Relaxed structures: GaSb

In GaSb, a fraction x of the Sb atoms was replaced by P. Every composition used one cell of 8 atoms with 4 of these sites, and the atoms and the lattice relaxed.

Ga4Sb3P (P-43m), relaxed in PBEsol (VASP):
{"group": "P-43m", "cell": {"a": 5.942}, "sites": [["Ga", "4e", 0.2642, 0.2642, 0.7358], ["P", "1b", 0.5, 0.5, 0.5], ["Sb", "3d", 0, 0, 0.5]]}

Ga4Sb3P (P-43m), relaxed in r2SCAN+D4 (VASP):
{"group": "P-43m", "cell": {"a": 5.934}, "sites": [["Ga", "4e", 0.2641, 0.2641, 0.7359], ["P", "1b", 0.5, 0.5, 0.5], ["Sb", "3d", 0, 0, 0.5]]}

Ga2SbP (P-4m2), relaxed in PBE (GPAW):
{"group": "P-4m2", "cell": {"a": 4.15, "c": 5.895}, "sites": [["Ga", "2g", 0, 0.5, 0.2748], ["P", "1d", 0, 0, 0.5], ["Sb", "1b", 0.5, 0.5, 0]]}

Ga2SbP (P-4m2), relaxed in r2SCAN+D4 (VASP):
{"group": "P-4m2", "cell": {"a": 4.076, "c": 5.781}, "sites": [["Ga", "2g", 0, 0.5, 0.2761], ["P", "1d", 0, 0, 0.5], ["Sb", "1b", 0.5, 0.5, 0]]}

Ga2SbP (P-4m2), relaxed in LDA (CP2K):
{"group": "P-4m2", "cell": {"a": 4.046, "c": 5.748}, "sites": [["Ga", "2g", 0, 0.5, 0.2759], ["P", "1d", 0, 0, 0.5], ["Sb", "1b", 0.5, 0.5, 0]]}

Ga4SbP3 (P-43m), relaxed in PBEsol (VASP):
{"group": "P-43m", "cell": {"a": 5.606}, "sites": [["Ga", "4e", 0.2626, 0.2626, 0.2626], ["P", "3c", 0, 0.5, 0.5], ["Sb", "1a", 0, 0, 0]]}

Ga4SbP3 (P-43m), relaxed in r2SCAN+D4 (VASP):
{"group": "P-43m", "cell": {"a": 5.6}, "sites": [["Ga", "4e", 0.2623, 0.2623, 0.2623], ["P", "3c", 0, 0.5, 0.5], ["Sb", "1a", 0, 0, 0]]}

Ga4SbP3 (P-43m), relaxed in LDA (CP2K):
{"group": "P-43m", "cell": {"a": 5.568}, "sites": [["Ga", "4e", 0.2623, 0.2623, 0.2623], ["P", "3c", 0, 0.5, 0.5], ["Sb", "1a", 0, 0, 0]]}
